Relaxed structures: ScIn4AlN6

In ScIn4AlN6, one In atom in 16 (site 3 of 4) was replaced by Zn, Ga or Sn. All runs used one cell of 48 atoms, in which the atoms and the lattice relaxed.

ScIn4AlN6 (P3m1), relaxed in r2SCAN+D3(BJ):
{"group": "P3m1", "cell": {"a": 3.454, "c": 16.713}, "sites": [["Al", "1c", "2/3", "1/3", 0.3286], ["In", "1b", "1/3", "2/3", 0.173], ["In", "1b", "1/3", "2/3", 0.4891], ["In", "1b", "1/3", "2/3", 0.8366], ["In", "1c", "2/3", "1/3", 0.663], ["N", "1b", "1/3", "2/3", 0.0437], ["N", "1b", "1/3", "2/3", 0.3582], ["N", "1b", "1/3", "2/3", 0.7076], ["N", "1c", "2/3", "1/3", 0.2173], ["N", "1c", "2/3", "1/3", 0.534], ["N", "1c", "2/3", "1/3", 0.882], ["Sc", "1c", "2/3", "1/3", 0.0068]]}

ScIn4AlN6 (P3m1), relaxed in HISS:
{"group": "P3m1", "cell": {"a": 3.44, "c": 16.587}, "sites": [["Al", "1c", "2/3", "1/3", 0.3288], ["In", "1a", 0, 0, 0.1737], ["In", "1a", 0, 0, 0.4899], ["In", "1a", 0, 0, 0.8362], ["In", "1c", "2/3", "1/3", 0.6632], ["N", "1a", 0, 0, 0.0443], ["N", "1a", 0, 0, 0.3592], ["N", "1a", 0, 0, 0.7069], ["N", "1c", "2/3", "1/3", 0.2169], ["N", "1c", "2/3", "1/3", 0.5339], ["N", "1c", "2/3", "1/3", 0.8805], ["Sc", "1c", "2/3", "1/3", 0.0065]]}

ScIn4AlN6 (P3m1), relaxed in HSE06:
{"group": "P3m1", "cell": {"a": 3.459, "c": 16.697}, "sites": [["Al", "1c", "2/3", "1/3", 0.6714], ["In", "1a", 0, 0, 0.1634], ["In", "1a", 0, 0, 0.5105], ["In", "1a", 0, 0, 0.8267], ["In", "1c", "2/3", "1/3", 0.3368], ["N", "1a", 0, 0, 0.2927], ["N", "1a", 0, 0, 0.6414], ["N", "1a", 0, 0, 0.9562], ["N", "1c", "2/3", "1/3", 0.1185], ["N", "1c", "2/3", "1/3", 0.4661], ["N", "1c", "2/3", "1/3", 0.7831], ["Sc", "1c", "2/3", "1/3", 0.9932]]}

Zn substituting for In (site 3 of 4) in ScIn4AlN6 (P3m1), 1 in 16, relaxed in r2SCAN:
{"group": "P3m1", "cell": {"a": 6.891, "c": 16.761}, "sites": [["Al", "1a", 0, 0, 0.3293], ["Al", "3d", 0.0003, 0.5002, 0.3296], ["In", "1c", "2/3", "1/3", 0.1731], ["In", "1c", "2/3", "1/3", 0.4892], ["In", "1c", "2/3", "1/3", 0.8364], ["In", "3d", 0.0011, 0.5006, 0.6627], ["In", "3d", 0.1643, 0.3286, 0.491], ["In", "3d", 0.1653, 0.3305, 0.8333], ["In", "3d", 0.1668, 0.3336, 0.1733], ["N", "1a", 0, 0, 0.218], ["N", "1a", 0, 0, 0.5405], ["N", "1a", 0, 0, 0.8824], ["N", "1c", "2/3", "1/3", 0.0435], ["N", "1c", "2/3", "1/3", 0.359], ["N", "1c", "2/3", "1/3", 0.7075], ["N", "3d", 0.002, 0.501, 0.8806], ["N", "3d", 0.1601, 0.3202, 0.7047], ["N", "3d", 0.1665, 0.3329, 0.3596], ["N", "3d", 0.167, 0.3339, 0.044], ["N", "3d", 0.5, 0, 0.5344], ["N", "3d", 0.5001, 0.0001, 0.2182], ["Sc", "1a", 0, 0, 0.0069], ["Sc", "3d", 0.0006, 0.5003, 0.0059], ["Zn", "1a", 0, 0, 0.6619]]}

Zn substituting for In (site 3 of 4) in ScIn4AlN6 (P3m1), 1 in 16, relaxed in PBEsol:
{"group": "P3m1", "cell": {"a": 6.873, "c": 16.715}, "sites": [["Al", "1a", 0, 0, 0.3296], ["Al", "3d", 0.0003, 0.5002, 0.3299], ["In", "1c", "2/3", "1/3", 0.1724], ["In", "1c", "2/3", "1/3", 0.4893], ["In", "1c", "2/3", "1/3", 0.8367], ["In", "3d", 0.0013, 0.5007, 0.663], ["In", "3d", 0.1642, 0.3284, 0.491], ["In", "3d", 0.1653, 0.3306, 0.8335], ["In", "3d", 0.1668, 0.3336, 0.1727], ["N", "1a", 0, 0, 0.2175], ["N", "1a", 0, 0, 0.5411], ["N", "1a", 0, 0, 0.8827], ["N", "1c", "2/3", "1/3", 0.0428], ["N", "1c", "2/3", "1/3", 0.3591], ["N", "1c", "2/3", "1/3", 0.7078], ["N", "3d", 0.0001, 0.5, 0.5347], ["N", "3d", 0.0021, 0.5011, 0.881], ["N", "3d", 0.1596, 0.3192, 0.7048], ["N", "3d", 0.1665, 0.3329, 0.3597], ["N", "3d", 0.167, 0.3339, 0.0434], ["N", "3d", 0.5001, 0.0001, 0.2178], ["Sc", "1a", 0, 0, 0.0069], ["Sc", "3d", 0.0006, 0.5003, 0.0059], ["Zn", "1a", 0, 0, 0.6622]]}

Zn substituting for In (site 3 of 4) in ScIn4AlN6 (P3m1), 1 in 16, relaxed in r2SCAN+D3(BJ):
{"group": "P3m1", "cell": {"a": 6.869, "c": 16.71}, "sites": [["Al", "1a", 0, 0, 0.3294], ["Al", "3d", 0.0003, 0.5002, 0.3297], ["In", "1c", "2/3", "1/3", 0.173], ["In", "1c", "2/3", "1/3", 0.4891], ["In", "1c", "2/3", "1/3", 0.8364], ["In", "3d", 0.0011, 0.5006, 0.6627], ["In", "3d", 0.1642, 0.3285, 0.4909], ["In", "3d", 0.1652, 0.3305, 0.8333], ["In", "3d", 0.1668, 0.3336, 0.1733], ["N", "1a", 0, 0, 0.218], ["N", "1a", 0, 0, 0.5407], ["N", "1a", 0, 0, 0.8825], ["N", "1c", "2/3", "1/3", 0.0434], ["N", "1c", "2/3", "1/3", 0.3589], ["N", "1c", "2/3", "1/3", 0.7076], ["N", "3d", 0, 0.5, 0.5344], ["N", "3d", 0.0021, 0.501, 0.8806], ["N", "3d", 0.1599, 0.3199, 0.7047], ["N", "3d", 0.1664, 0.3329, 0.3596], ["N", "3d", 0.167, 0.334, 0.044], ["N", "3d", 0.5001, 0.0001, 0.2183], ["Sc", "1a", 0, 0, 0.007], ["Sc", "3d", 0.0006, 0.5003, 0.0059], ["Zn", "1a", 0, 0, 0.6619]]}

Zn substituting for In (site 3 of 4) in ScIn4AlN6 (P3m1), 1 in 16, relaxed in HSE06:
{"group": "P3m1", "cell": {"a": 6.885, "c": 16.696}, "sites": [["Al", "1a", 0, 0, 0.3294], ["Al", "3d", 0.0004, 0.5002, 0.3296], ["In", "1c", "2/3", "1/3", 0.1734], ["In", "1c", "2/3", "1/3", 0.4894], ["In", "1c", "2/3", "1/3", 0.8365], ["In", "3d", 0.0011, 0.5005, 0.6628], ["In", "3d", 0.1645, 0.329, 0.491], ["In", "3d", 0.1654, 0.3308, 0.8337], ["In", "3d", 0.1668, 0.3336, 0.1736], ["N", "1a", 0, 0, 0.2175], ["N", "1a", 0, 0, 0.5391], ["N", "1a", 0, 0, 0.882], ["N", "1c", "2/3", "1/3", 0.0435], ["N", "1c", "2/3", "1/3", 0.3592], ["N", "1c", "2/3", "1/3", 0.7073], ["N", "3d", 0.0016, 0.5008, 0.8804], ["N", "3d", 0.1614, 0.3227, 0.705], ["N", "3d", 0.1665, 0.333, 0.3598], ["N", "3d", 0.1669, 0.3339, 0.0441], ["N", "3d", 0.5, 0.0001, 0.5343], ["N", "3d", 0.5001, 0.0001, 0.2178], ["Sc", "1a", 0, 0, 0.007], ["Sc", "3d", 0.0006, 0.5003, 0.006], ["Zn", "1a", 0, 0, 0.6616]]}

Ga substituting for In (site 3 of 4) in ScIn4AlN6 (P3m1), 1 in 16, relaxed in r2SCAN:
{"group": "P3m1", "cell": {"a": 6.896, "c": 16.699}, "sites": [["Al", "1a", 0, 0, 0.3294], ["Al", "3d", 0.5002, 0.0004, 0.3302], ["Ga", "1a", 0, 0, 0.6632], ["In", "1c", "2/3", "1/3", 0.1731], ["In", "1c", "2/3", "1/3", 0.4897], ["In", "1c", "2/3", "1/3", 0.8362], ["In", "3d", 0.1644, 0.3288, 0.4921], ["In", "3d", 0.1648, 0.3296, 0.8332], ["In", "3d", 0.167, 0.3339, 0.1733], ["In", "3d", 0.5003, 0.0005, 0.6629], ["N", "1a", 0, 0, 0.2177], ["N", "1a", 0, 0, 0.5448], ["N", "1a", 0, 0, 0.8823], ["N", "1c", "2/3", "1/3", 0.0429], ["N", "1c", "2/3", "1/3", 0.359], ["N", "1c", "2/3", "1/3", 0.7076], ["N", "3d", 0, 0.5, 0.2184], ["N", "3d", 0.003, 0.5015, 0.8795], ["N", "3d", 0.1559, 0.3119, 0.7028], ["N", "3d", 0.1657, 0.3314, 0.3603], ["N", "3d", 0.1671, 0.3343, 0.0436], ["N", "3d", 0.5, 0, 0.5342], ["Sc", "1a", 0, 0, 0.0068], ["Sc", "3d", 0.0008, 0.5004, 0.0052]]}

Ga substituting for In (site 3 of 4) in ScIn4AlN6 (P3m1), 1 in 16, relaxed in PBEsol:
{"group": "P3m1", "cell": {"a": 6.88, "c": 16.654}, "sites": [["Al", "1a", 0, 0, 0.3296], ["Al", "3d", 0.5002, 0.0004, 0.3305], ["Ga", "1a", 0, 0, 0.6634], ["In", "1c", "2/3", "1/3", 0.1725], ["In", "1c", "2/3", "1/3", 0.4897], ["In", "1c", "2/3", "1/3", 0.8367], ["In", "3d", 0.1644, 0.3287, 0.4921], ["In", "3d", 0.1648, 0.3297, 0.8335], ["In", "3d", 0.167, 0.3339, 0.1726], ["In", "3d", 0.5002, 0.0004, 0.6631], ["N", "1a", 0, 0, 0.2171], ["N", "1a", 0, 0, 0.5448], ["N", "1a", 0, 0, 0.8826], ["N", "1c", "2/3", "1/3", 0.0423], ["N", "1c", "2/3", "1/3", 0.3591], ["N", "1c", "2/3", "1/3", 0.708], ["N", "3d", 0, 0.5, 0.5344], ["N", "3d", 0, 0.5, 0.218], ["N", "3d", 0.0031, 0.5015, 0.88], ["N", "3d", 0.1561, 0.3122, 0.7031], ["N", "3d", 0.1658, 0.3315, 0.3604], ["N", "3d", 0.1671, 0.3343, 0.0429], ["Sc", "1a", 0, 0, 0.0069], ["Sc", "3d", 0.0008, 0.5004, 0.0053]]}

Ga substituting for In (site 3 of 4) in ScIn4AlN6 (P3m1), 1 in 16, relaxed in r2SCAN+D3(BJ):
{"group": "P3m1", "cell": {"a": 6.875, "c": 16.646}, "sites": [["Al", "1a", 0, 0, 0.3294], ["Al", "3d", 0.5002, 0.0004, 0.3303], ["Ga", "1a", 0, 0, 0.6632], ["In", "1c", "2/3", "1/3", 0.173], ["In", "1c", "2/3", "1/3", 0.4896], ["In", "1c", "2/3", "1/3", 0.8363], ["In", "3d", 0.1643, 0.3287, 0.492], ["In", "3d", 0.1648, 0.3295, 0.8332], ["In", "3d", 0.167, 0.3339, 0.1732], ["In", "3d", 0.5002, 0.0004, 0.6629], ["N", "1a", 0, 0, 0.2176], ["N", "1a", 0, 0, 0.5448], ["N", "1a", 0, 0, 0.8823], ["N", "1c", "2/3", "1/3", 0.0429], ["N", "1c", "2/3", "1/3", 0.359], ["N", "1c", "2/3", "1/3", 0.7077], ["N", "3d", 0, 0.5, 0.2185], ["N", "3d", 0, 0.5, 0.5342], ["N", "3d", 0.0031, 0.5015, 0.8795], ["N", "3d", 0.1559, 0.3118, 0.7028], ["N", "3d", 0.1657, 0.3315, 0.3603], ["N", "3d", 0.1672, 0.3343, 0.0436], ["Sc", "1a", 0, 0, 0.0069], ["Sc", "3d", 0.0008, 0.5004, 0.0052]]}

Ga substituting for In (site 3 of 4) in ScIn4AlN6 (P3m1), 1 in 16, relaxed in HISS:
{"group": "P3m1", "cell": {"a": 6.849, "c": 16.523}, "sites": [["Al", "1a", 0, 0, 0.3296], ["Al", "3d", 0.5002, 0.0004, 0.3304], ["Ga", "1a", 0, 0, 0.6632], ["In", "1c", "2/3", "1/3", 0.1738], ["In", "1c", "2/3", "1/3", 0.4903], ["In", "1c", "2/3", "1/3", 0.8357], ["In", "3d", 0.1646, 0.3292, 0.4927], ["In", "3d", 0.1648, 0.3296, 0.833], ["In", "3d", 0.1669, 0.3339, 0.1739], ["In", "3d", 0.5003, 0.0007, 0.663], ["N", "1a", 0, 0, 0.2172], ["N", "1a", 0, 0, 0.544], ["N", "1a", 0, 0, 0.8809], ["N", "1c", "2/3", "1/3", 0.0434], ["N", "1c", "2/3", "1/3", 0.3599], ["N", "1c", "2/3", "1/3", 0.7069], ["N", "3d", 0, 0.5, 0.2179], ["N", "3d", 0.0026, 0.5013, 0.8781], ["N", "3d", 0.1566, 0.3133, 0.7026], ["N", "3d", 0.1657, 0.3315, 0.3612], ["N", "3d", 0.1672, 0.3343, 0.0441], ["N", "3d", 0.5001, 0.0001, 0.5341], ["Sc", "1a", 0, 0, 0.0067], ["Sc", "3d", 0.0008, 0.5004, 0.005]]}

Ga substituting for In (site 3 of 4) in ScIn4AlN6 (P3m1), 1 in 16, relaxed in HSE06:
{"group": "P3m1", "cell": {"a": 6.886, "c": 16.633}, "sites": [["Al", "1a", 0, 0, 0.3294], ["Al", "3d", 0.5002, 0.0004, 0.3303], ["Ga", "1a", 0, 0, 0.6633], ["In", "1c", "2/3", "1/3", 0.1734], ["In", "1c", "2/3", "1/3", 0.4899], ["In", "1c", "2/3", "1/3", 0.8362], ["In", "3d", 0.1646, 0.3291, 0.4923], ["In", "3d", 0.1648, 0.3297, 0.8334], ["In", "3d", 0.1669, 0.3339, 0.1735], ["In", "3d", 0.5003, 0.0006, 0.663], ["N", "1a", 0, 0, 0.2173], ["N", "1a", 0, 0, 0.5441], ["N", "1a", 0, 0, 0.8818], ["N", "1c", "2/3", "1/3", 0.0429], ["N", "1c", "2/3", "1/3", 0.3593], ["N", "1c", "2/3", "1/3", 0.7073], ["N", "3d", 0.0001, 0.5, 0.218], ["N", "3d", 0.0027, 0.5014, 0.8792], ["N", "3d", 0.1565, 0.313, 0.7028], ["N", "3d", 0.1657, 0.3315, 0.3606], ["N", "3d", 0.1671, 0.3343, 0.0436], ["N", "3d", 0.5, 0.0001, 0.5341], ["Sc", "1a", 0, 0, 0.0068], ["Sc", "3d", 0.0008, 0.5004, 0.0052]]}

Sn substituting for In (site 3 of 4) in ScIn4AlN6 (P3m1), 1 in 16, relaxed in r2SCAN:
{"group": "P3m1", "cell": {"a": 6.932, "c": 16.796}, "sites": [["Al", "1a", 0, 0, 0.3278], ["Al", "3d", 0.5004, 0.0008, 0.3282], ["In", "1c", "2/3", "1/3", 0.1732], ["In", "1c", "2/3", "1/3", 0.488], ["In", "1c", "2/3", "1/3", 0.8369], ["In", "3d", 0.1665, 0.3329, 0.838], ["In", "3d", 0.1668, 0.3336, 0.1731], ["In", "3d", 0.167, 0.3339, 0.4887], ["In", "3d", 0.5011, 0.0023, 0.6619], ["N", "1a", 0, 0, 0.2168], ["N", "1a", 0, 0, 0.5389], ["N", "1a", 0, 0, 0.8826], ["N", "1c", "2/3", "1/3", 0.0437], ["N", "1c", "2/3", "1/3", 0.3576], ["N", "1c", "2/3", "1/3", 0.7079], ["N", "3d", 0.0001, 0.5001, 0.8819], ["N", "3d", 0.0002, 0.5001, 0.2171], ["N", "3d", 0.1626, 0.3253, 0.7066], ["N", "3d", 0.1661, 0.3321, 0.3583], ["N", "3d", 0.1668, 0.3336, 0.0436], ["N", "3d", 0.5001, 0.0002, 0.5337], ["Sc", "1a", 0, 0, 0.0077], ["Sc", "3d", 0.5001, 0.0001, 0.0072], ["Sn", "1a", 0, 0, 0.6637]]}

Sn substituting for In (site 3 of 4) in ScIn4AlN6 (P3m1), 1 in 16, relaxed in PBEsol:
{"group": "P3m1", "cell": {"a": 6.915, "c": 16.747}, "sites": [["Al", "1a", 0, 0, 0.3281], ["Al", "3d", 0.5003, 0.0007, 0.3285], ["In", "1c", "2/3", "1/3", 0.1726], ["In", "1c", "2/3", "1/3", 0.4881], ["In", "1c", "2/3", "1/3", 0.8373], ["In", "3d", 0.1665, 0.333, 0.8385], ["In", "3d", 0.1668, 0.3336, 0.1724], ["In", "3d", 0.167, 0.3339, 0.4888], ["In", "3d", 0.5012, 0.0023, 0.6621], ["N", "1a", 0, 0, 0.2163], ["N", "1a", 0, 0, 0.5388], ["N", "1a", 0, 0, 0.883], ["N", "1c", "2/3", "1/3", 0.043], ["N", "1c", "2/3", "1/3", 0.3576], ["N", "1c", "2/3", "1/3", 0.7082], ["N", "3d", 0, 0.5, 0.8824], ["N", "3d", 0.0002, 0.5001, 0.2166], ["N", "3d", 0.1631, 0.3262, 0.707], ["N", "3d", 0.1661, 0.3322, 0.3583], ["N", "3d", 0.1668, 0.3336, 0.0429], ["N", "3d", 0.5001, 0.0002, 0.5338], ["Sc", "1a", 0, 0, 0.0077], ["Sc", "3d", 0.5001, 0.0001, 0.0073], ["Sn", "1a", 0, 0, 0.664]]}

Sn substituting for In (site 3 of 4) in ScIn4AlN6 (P3m1), 1 in 16, relaxed in r2SCAN+D3(BJ):
{"group": "P3m1", "cell": {"a": 6.91, "c": 16.743}, "sites": [["Al", "1a", 0, 0, 0.3279], ["Al", "3d", 0.5004, 0.0008, 0.3283], ["In", "1c", "2/3", "1/3", 0.1732], ["In", "1c", "2/3", "1/3", 0.488], ["In", "1c", "2/3", "1/3", 0.837], ["In", "3d", 0.1665, 0.333, 0.8381], ["In", "3d", 0.1668, 0.3336, 0.173], ["In", "3d", 0.1669, 0.3339, 0.4886], ["In", "3d", 0.5011, 0.0022, 0.6619], ["N", "1a", 0, 0, 0.2167], ["N", "1a", 0, 0, 0.5389], ["N", "1a", 0, 0, 0.8827], ["N", "1c", "2/3", "1/3", 0.0437], ["N", "1c", "2/3", "1/3", 0.3575], ["N", "1c", "2/3", "1/3", 0.708], ["N", "3d", 0.0001, 0.5, 0.882], ["N", "3d", 0.0002, 0.5001, 0.2171], ["N", "3d", 0.1627, 0.3254, 0.7067], ["N", "3d", 0.1661, 0.3322, 0.3582], ["N", "3d", 0.1668, 0.3336, 0.0436], ["N", "3d", 0.5001, 0.0002, 0.5337], ["Sc", "1a", 0, 0, 0.0077], ["Sc", "3d", 0.5001, 0.0001, 0.0072], ["Sn", "1a", 0, 0, 0.6637]]}

Sn substituting for In (site 3 of 4) in ScIn4AlN6 (P3m1), 1 in 16, relaxed in HSE06:
{"group": "P3m1", "cell": {"a": 6.922, "c": 16.729}, "sites": [["Al", "1a", 0, 0, 0.3279], ["Al", "3d", 0.5004, 0.0008, 0.3283], ["In", "1c", "2/3", "1/3", 0.1735], ["In", "1c", "2/3", "1/3", 0.4882], ["In", "1c", "2/3", "1/3", 0.8369], ["In", "3d", 0.1665, 0.3329, 0.838], ["In", "3d", 0.1668, 0.3336, 0.1734], ["In", "3d", 0.167, 0.334, 0.489], ["In", "3d", 0.5012, 0.0023, 0.662], ["N", "1a", 0, 0, 0.2164], ["N", "1a", 0, 0, 0.5389], ["N", "1a", 0, 0, 0.8823], ["N", "1c", "2/3", "1/3", 0.0438], ["N", "1c", "2/3", "1/3", 0.3578], ["N", "1c", "2/3", "1/3", 0.7077], ["N", "3d", 0.0001, 0.5001, 0.8816], ["N", "3d", 0.0002, 0.5001, 0.2168], ["N", "3d", 0.1625, 0.325, 0.7064], ["N", "3d", 0.1661, 0.3321, 0.3586], ["N", "3d", 0.1668, 0.3336, 0.0436], ["N", "3d", 0.5001, 0.0003, 0.5336], ["Sc", "1a", 0, 0, 0.0077], ["Sc", "3d", 0.5001, 0.0001, 0.0072], ["Sn", "1a", 0, 0, 0.6638]]}
